Relaxed structures: Hf6Zr2Mn

In Hf6Zr2Mn, one Zr atom in 6 was replaced by Ti, Y or Ta. All runs used one cell of 27 atoms, in which the atoms and the lattice relaxed.

Ti substituting for Zr in Hf6Zr2Mn (P-62m), 1 in 6, relaxed in r2SCAN:
{"group": "P-6", "cell": {"a": 8.211, "c": 9.719}, "sites": [["Hf", "3j", 0.4143, 0.0816, 0], ["Hf", "3k", 0.0415, 0.7067, 0.5], ["Hf", "6l", 0.04, 0.7139, 0.1625], ["Hf", "6l", 0.4193, 0.0849, 0.3329], ["Mn", "1f", "2/3", "1/3", 0.5], ["Mn", "2i", "2/3", "1/3", 0.1658], ["Ti", "1a", 0, 0, 0], ["Zr", "1c", "1/3", "2/3", 0], ["Zr", "2g", 0, 0, 0.3327], ["Zr", "2h", "1/3", "2/3", 0.33]]}

Ti substituting for Zr in Hf6Zr2Mn (P-62m), 1 in 6, relaxed in PBEsol:
{"group": "P-6", "cell": {"a": 8.115, "c": 9.629}, "sites": [["Hf", "3j", 0.4129, 0.0803, 0], ["Hf", "3k", 0.0437, 0.7082, 0.5], ["Hf", "6l", 0.0404, 0.7143, 0.1625], ["Hf", "6l", 0.4183, 0.0841, 0.3328], ["Mn", "1f", "2/3", "1/3", 0.5], ["Mn", "2i", "2/3", "1/3", 0.1654], ["Ti", "1a", 0, 0, 0], ["Zr", "1c", "1/3", "2/3", 0], ["Zr", "2g", 0, 0, 0.3322], ["Zr", "2h", "1/3", "2/3", 0.3286]]}

Y substituting for Zr in Hf6Zr2Mn (P-62m), 1 in 6, relaxed in r2SCAN:
{"group": "P-6", "cell": {"a": 8.289, "c": 9.757}, "sites": [["Hf", "3j", 0.4234, 0.088, 0], ["Hf", "3k", 0.0392, 0.7053, 0.5], ["Hf", "6l", 0.0398, 0.7014, 0.1712], ["Hf", "6l", 0.4168, 0.085, 0.3329], ["Mn", "1f", "2/3", "1/3", 0.5], ["Mn", "2i", "2/3", "1/3", 0.1673], ["Y", "1a", 0, 0, 0], ["Zr", "1c", "1/3", "2/3", 0], ["Zr", "2g", 0, 0, 0.3372], ["Zr", "2h", "1/3", "2/3", 0.3355]]}

Y substituting for Zr in Hf6Zr2Mn (P-62m), 1 in 6, relaxed in PBEsol:
{"group": "P-6", "cell": {"a": 8.191, "c": 9.654}, "sites": [["Hf", "3j", 0.4219, 0.0872, 0], ["Hf", "3k", 0.0393, 0.706, 0.5], ["Hf", "6l", 0.0416, 0.7026, 0.1709], ["Hf", "6l", 0.4159, 0.084, 0.3328], ["Mn", "1f", "2/3", "1/3", 0.5], ["Mn", "2i", "2/3", "1/3", 0.1674], ["Y", "1a", 0, 0, 0], ["Zr", "1c", "1/3", "2/3", 0], ["Zr", "2g", 0, 0, 0.3372], ["Zr", "2h", "1/3", "2/3", 0.3369]]}

Ta substituting for Zr in Hf6Zr2Mn (P-62m), 1 in 6, relaxed in r2SCAN:
{"group": "P-6", "cell": {"a": 8.219, "c": 9.726}, "sites": [["Hf", "3j", 0.4142, 0.0821, 0], ["Hf", "3k", 0.0406, 0.7104, 0.5], ["Hf", "6l", 0.0412, 0.7125, 0.1625], ["Hf", "6l", 0.4208, 0.0848, 0.3339], ["Mn", "1f", "2/3", "1/3", 0.5], ["Mn", "2i", "2/3", "1/3", 0.1659], ["Ta", "1a", 0, 0, 0], ["Zr", "1c", "1/3", "2/3", 0], ["Zr", "2g", 0, 0, 0.3269], ["Zr", "2h", "1/3", "2/3", 0.3326]]}

Ta substituting for Zr in Hf6Zr2Mn (P-62m), 1 in 6, relaxed in PBEsol:
{"group": "P-6", "cell": {"a": 8.128, "c": 9.625}, "sites": [["Hf", "3j", 0.4134, 0.0808, 0], ["Hf", "3k", 0.0419, 0.7108, 0.5], ["Hf", "6l", 0.0412, 0.7129, 0.1629], ["Hf", "6l", 0.4193, 0.0837, 0.3338], ["Mn", "1f", "2/3", "1/3", 0.5], ["Mn", "2i", "2/3", "1/3", 0.1657], ["Ta", "1a", 0, 0, 0], ["Zr", "1c", "1/3", "2/3", 0], ["Zr", "2g", 0, 0, 0.3273], ["Zr", "2h", "1/3", "2/3", 0.3318]]}
